Relaxed structures: Hf3ZrCo4

One point defect at a time was put into Hf3ZrCo4: Co vacancy (next to 5 Hf and 3 Zr); Co-on-Zr antisite; Hf vacancy (site 1 of 2). The perfect cell has 32 atoms. Its lattice was held, and the atoms relaxed.

Hf3ZrCo4 (R-3m), spin-polarized, relaxed in r2SCAN:
{"group": "R-3m", "cell": {"a": 4.495, "c": 22.031}, "sites": [["Co", "6c", 0, 0, 0.1243], ["Co", "6c", 0, 0, 0.3744], ["Hf", "3a", 0, 0, 0], ["Hf", "6c", 0, 0, 0.2506], ["Zr", "3b", 0, 0, 0.5]]}

Hf3ZrCo4 (R-3m), spin-polarized, relaxed in PBEsol:
{"group": "R-3m", "cell": {"a": 4.41, "c": 21.643}, "sites": [["Co", "6c", 0, 0, 0.1238], ["Co", "6c", 0, 0, 0.374], ["Hf", "3a", 0, 0, 0], ["Hf", "6c", 0, 0, 0.2505], ["Zr", "3b", 0, 0, 0.5]]}

A neutral Co vacancy (next to 5 Hf and 3 Zr) in Hf3ZrCo4 (R-3m), 32-atom cell, spin-polarized, relaxed in r2SCAN:
{"group": "R3m", "cell": {"a": 8.991, "c": 22.031}, "sites": [["Co", "3a", 0, 0, 0.3745], ["Co", "3a", 0, 0, 0.6257], ["Co", "3a", 0, 0, 0.8756], ["Co", "9b", 0.0001, 0.5001, 0.6256], ["Co", "9b", 0.0025, 0.5012, 0.3738], ["Co", "9b", 0.1667, 0.3335, 0.4578], ["Co", "9b", 0.168, 0.336, 0.2097], ["Hf", "3a", 0, 0, 0.0024], ["Hf", "3a", 0, 0, 0.2496], ["Hf", "3a", 0, 0, 0.7505], ["Hf", "9b", 0.0001, 0.5001, 0.0002], ["Hf", "9b", 0.0044, 0.5022, 0.7497], ["Hf", "9b", 0.1678, 0.3355, 0.5836], ["Zr", "3a", 0, 0, 0.4997], ["Zr", "9b", 0.1712, 0.3424, 0.8323]]}

A neutral Co vacancy (next to 5 Hf and 3 Zr) in Hf3ZrCo4 (R-3m), 32-atom cell, spin-polarized, relaxed in PBEsol:
{"group": "R3m", "cell": {"a": 8.821, "c": 21.643}, "sites": [["Co", "3a", 0, 0, 0.374], ["Co", "3a", 0, 0, 0.6258], ["Co", "3a", 0, 0, 0.8761], ["Co", "9b", 0.0003, 0.5002, 0.6261], ["Co", "9b", 0.0026, 0.5013, 0.3733], ["Co", "9b", 0.1667, 0.3335, 0.4571], ["Co", "9b", 0.1683, 0.3366, 0.2103], ["Hf", "3a", 0, 0, 0.002], ["Hf", "3a", 0, 0, 0.2496], ["Hf", "3a", 0, 0, 0.7507], ["Hf", "9b", 0.0011, 0.5005, 0.0003], ["Hf", "9b", 0.004, 0.502, 0.7499], ["Hf", "9b", 0.1677, 0.3355, 0.5833], ["Zr", "3a", 0, 0, 0.4992], ["Zr", "9b", 0.1704, 0.3408, 0.8326]]}

A neutral Co-on-Zr antisite in Hf3ZrCo4 (R-3m), 32-atom cell, spin-polarized, relaxed in r2SCAN:
{"group": "R-3m", "cell": {"a": 8.991, "c": 22.031}, "sites": [["Co", "3a", 0, 0, 0], ["Co", "6c", 0, 0, 0.1257], ["Co", "6c", 0, 0, 0.3761], ["Co", "18h", 0.0003, 0.5001, 0.6245], ["Co", "18h", 0.0014, 0.5007, 0.1258], ["Hf", "3b", 0, 0, 0.5], ["Hf", "6c", 0, 0, 0.2493], ["Hf", "9d", 0, 0.5, 0.5], ["Hf", "18h", 0.0115, 0.5057, 0.7478], ["Zr", "9e", 0, 0.5, 0]]}

A neutral Hf vacancy (site 1 of 2) in Hf3ZrCo4 (R-3m), 32-atom cell, spin-polarized, relaxed in r2SCAN:
{"group": "R-3m", "cell": {"a": 8.991, "c": 22.031}, "sites": [["Co", "6c", 0, 0, 0.1294], ["Co", "6c", 0, 0, 0.3758], ["Co", "18h", 0.0037, 0.5018, 0.1248], ["Co", "18h", 0.014, 0.507, 0.3765], ["Hf", "6c", 0, 0, 0.2505], ["Hf", "9e", 0, 0.5, 0], ["Hf", "18h", 0.0158, 0.5079, 0.7452], ["Zr", "3b", 0, 0, 0.5], ["Zr", "9d", 0, 0.5, 0.5]]}

A neutral Hf vacancy (site 1 of 2) in Hf3ZrCo4 (R-3m), 32-atom cell, spin-polarized, relaxed in PBEsol:
{"group": "R-3m", "cell": {"a": 8.821, "c": 21.643}, "sites": [["Co", "6c", 0, 0, 0.1332], ["Co", "6c", 0, 0, 0.3771], ["Co", "18h", 0.007, 0.5035, 0.125], ["Co", "18h", 0.0209, 0.5105, 0.3769], ["Hf", "6c", 0, 0, 0.2507], ["Hf", "9e", 0, 0.5, 0], ["Hf", "18h", 0.0214, 0.5107, 0.7442], ["Zr", "3b", 0, 0, 0.5], ["Zr", "9d", 0, 0.5, 0.5]]}
